Relaxed structures: FeCo3Pd2

Films of FeCo3Pd2 with (10-10) faces were cut to different thicknesses. Each has the bulk's composition, and bare surfaces. The in-plane lattice was held at the bulk's, and all atoms relaxed.

FeCo3Pd2 (P-3m1), spin-polarized, relaxed in r2SCAN:
{"group": "P-3m1", "cell": {"a": 2.664, "c": 12.357}, "sites": [["Co", "1b", 0, 0, 0.5], ["Co", "2d", "1/3", "2/3", 0.152], ["Fe", "1a", 0, 0, 0], ["Pd", "2d", "1/3", "2/3", 0.6726]]}

The (10-10) surface of FeCo3Pd2 (P-3m1), 4.5 Å film, spin-polarized, relaxed in r2SCAN:
12
Lattice="2.6637 0 0 0 12.3544 0 0 0 16.7689" pbc="T T F"
Pd 0 8.309 6.673
Co 0 1.57 6.8
Co 1.332 6.269 7.424
Fe 1.332 12.038 7.352
Pd 0 4.087 7.572
Co 0 10.243 8.163
Co 1.332 2.112 8.606
Pd 1.332 8.267 9.197
Co 0 6.085 9.345
Fe 0 0.316 9.417
Co 1.332 10.785 9.969
Pd 1.332 4.045 10.096

The (10-10) surface of FeCo3Pd2 (P-3m1), 4.5 Å film, spin-polarized, relaxed in PBEsol:
12
Lattice="2.611 0 0 0 12.379 0 0 0 16.7689" pbc="T T F"
Pd 0 8.248 6.568
Co 0 1.654 6.958
Co 1.306 6.255 7.426
Fe 1.306 12.141 7.378
Pd 0 4.102 7.696
Co 0 10.255 7.941
Co 1.306 2.124 8.828
Pd 1.306 8.277 9.073
Co 0 6.124 9.342
Fe 0 0.238 9.391
Co 1.306 10.725 9.811
Pd 1.306 4.131 10.201

The (10-10) surface of FeCo3Pd2 (P-3m1), 6.8 Å film, spin-polarized, relaxed in r2SCAN:
18
Lattice="2.6637 0 0 0 12.3544 0 0 0 19.0302" pbc="T T F"
Pd 0 8.003 6.363
Co 0 1.589 7.148
Co 1.332 6.063 7.423
Fe 1.332 12.029 7.422
Pd 0 3.96 7.895
Co 0 10.151 7.862
Pd 1.332 8.199 8.738
Co 1.332 1.908 9.115
Fe 0 0 9.515
Co 0 6.177 9.515
Co 1.332 10.447 9.916
Pd 1.332 4.155 10.292
Pd 0 8.394 11.136
Co 0 2.203 11.168
Fe 1.332 0.326 11.609
Co 1.332 6.291 11.607
Co 0 10.765 11.882
Pd 0 4.352 12.667

The (10-10) surface of FeCo3Pd2 (P-3m1), 6.8 Å film, spin-polarized, relaxed in PBEsol:
18
Lattice="2.611 0 0 0 12.379 0 0 0 19.0302" pbc="T T F"
Pd 0 8.1 6.472
Co 0 1.603 7.066
Fe 1.306 12.103 7.415
Co 1.306 6.119 7.458
Pd 0 3.997 7.803
Co 0 10.235 7.938
Pd 1.306 8.247 8.829
Co 1.306 1.937 9.008
Fe 0 0 9.515
Co 0 6.19 9.515
Co 1.306 10.442 10.022
Pd 1.306 4.132 10.201
Co 0 2.144 11.093
Pd 0 8.382 11.228
Fe 1.306 0.276 11.615
Co 1.306 6.26 11.572
Co 0 10.776 11.964
Pd 0 4.279 12.558

The (10-10) surface of FeCo3Pd2 (P-3m1), 9.0 Å film, spin-polarized, relaxed in r2SCAN:
24
Lattice="2.6637 0 0 0 12.3544 0 0 0 21.2915" pbc="T T F"
Pd 0 7.863 6.307
Co 0 1.472 7.186
Co 1.332 5.923 7.404
Fe 1.332 11.932 7.491
Pd 0 3.831 7.939
Co 0 10.045 7.9
Pd 1.332 8.069 8.654
Co 1.332 1.803 9.159
Co 0 6.043 9.547
Fe 0 12.254 9.587
Co 1.332 10.334 9.935
Pd 1.332 4.036 10.321
Pd 0 8.318 10.971
Co 0 2.02 11.356
Fe 1.332 0.1 11.705
Co 1.332 6.312 11.745
Co 0 10.552 12.133
Pd 0 4.285 12.638
Co 1.332 2.31 13.392
Pd 1.332 8.524 13.352
Fe 0 0.422 13.8
Co 0 6.431 13.887
Co 1.332 10.883 14.105
Pd 1.332 4.491 14.984

The (10-10) surface of FeCo3Pd2 (P-3m1), 9.0 Å film, spin-polarized, relaxed in PBEsol:
24
Lattice="2.611 0 0 0 12.379 0 0 0 21.2915" pbc="T T F"
Pd 0 8.09 6.46
Co 0 1.577 7.048
Fe 1.306 12.08 7.426
Co 1.306 6.099 7.469
Pd 0 3.969 7.807
Co 0 10.247 8.069
Pd 1.306 8.217 8.78
Co 1.306 1.91 8.98
Co 0 6.127 9.536
Fe 0 12.358 9.535
Pd 1.306 4.066 10.197
Co 1.306 10.432 10.151
Co 0 1.947 11.141
Pd 0 8.313 11.095
Fe 1.306 0.021 11.756
Co 1.306 6.252 11.755
Co 0 10.469 12.311
Pd 0 4.162 12.512
Co 1.306 2.132 13.223
Pd 1.306 8.41 13.485
Co 0 6.28 13.823
Fe 0 0.299 13.866
Co 1.306 10.802 14.244
Pd 1.306 4.289 14.832
